Relaxed structures: MoO3

The amount of Au in MoO3 was varied, by putting it in place of one Mo atom in cells of 32 and 16 atoms. In each cell the atoms and the lattice relaxed.

Au substituting for Mo in MoO3 (Pnma), 12.5% Au, spin-polarized, relaxed in r2SCAN+rVV10:
32
Lattice="-0.0152 3.7381 3.8324 -0.0152 -3.7381 3.8324 13.7163 0 -0.0547" pbc="T T T"
Mo 8.279 0.935 1.651
O 12.506 -0.898 1.819
O 7.777 -0.935 1.893
O 5.911 0.935 1.864
O 9.932 0.935 1.874
O 3.743 -0.958 1.99
Mo 5.406 -0.936 2.132
O 1.154 0.935 2.071
Mo 12.277 -0.904 3.549
Mo 12.277 2.773 3.549
O 8.08 -2.804 3.738
O 10.62 -1.067 3.702
O 7.96 0.935 3.737
O 10.62 2.936 3.702
O 12.877 -2.804 3.786
O 12.651 0.935 3.846
Au 1.228 -2.804 3.935
O 0.86 -0.87 3.858
O 5.647 -0.925 3.871
Mo 1.558 0.935 3.935
O 3.225 0.935 3.876
O 0.86 2.739 3.858
O 5.647 2.794 3.871
O 3.13 -2.804 4.01
Mo 8.265 0.935 5.464
O 9.932 0.935 5.529
O 12.49 -0.971 5.652
O 7.762 -0.934 5.725
O 5.905 0.935 5.731
O 3.728 -0.911 5.822
O 1.279 0.935 5.759
Mo 5.391 -0.933 5.964

Au substituting for Mo in MoO3 (Pnma), 25% Au, spin-polarized, relaxed in r2SCAN+rVV10:
16
Lattice="0 3.7776 0 -0.0182 0 3.9005 13.2553 0 -0.0781" pbc="T T T"
O 12.453 0.944 -0.055
O 0.9 2.833 0.05
O 5.413 2.833 0.037
Au 1.373 0.944 0.077
O 3.259 0.944 0.114
Mo 7.989 0.944 1.628
O 9.648 0.944 1.815
O 12.06 2.833 1.828
O 5.688 0.944 1.935
O 7.495 2.833 1.9
O 0.965 0.944 2.021
O 3.53 2.833 2.012
Mo 5.192 2.833 2.205
Mo 11.923 2.833 3.547
O 7.766 0.944 3.797
O 10.261 2.833 3.767

Au substituting for Mo in MoO3 (Pnma), 25% Au, spin-polarized, relaxed in rVV10:
16
Lattice="0 3.8158 0 -0.0181 0 3.9402 13.5775 0 -0.077" pbc="T T T"
O 12.728 0.954 -0.051
O 5.551 2.862 0.032
Au 1.456 0.954 0.068
O 3.349 0.954 0.093
O 0.925 2.862 0.051
Mo 8.175 0.954 1.655
O 9.859 0.954 1.833
O 5.815 0.954 1.949
O 7.677 2.862 1.923
O 12.364 2.862 1.861
O 1.01 0.954 2.033
O 3.619 2.862 2.043
Mo 5.306 2.862 2.219
Mo 12.199 2.862 3.609
O 7.946 0.954 3.84
O 10.514 2.862 3.805
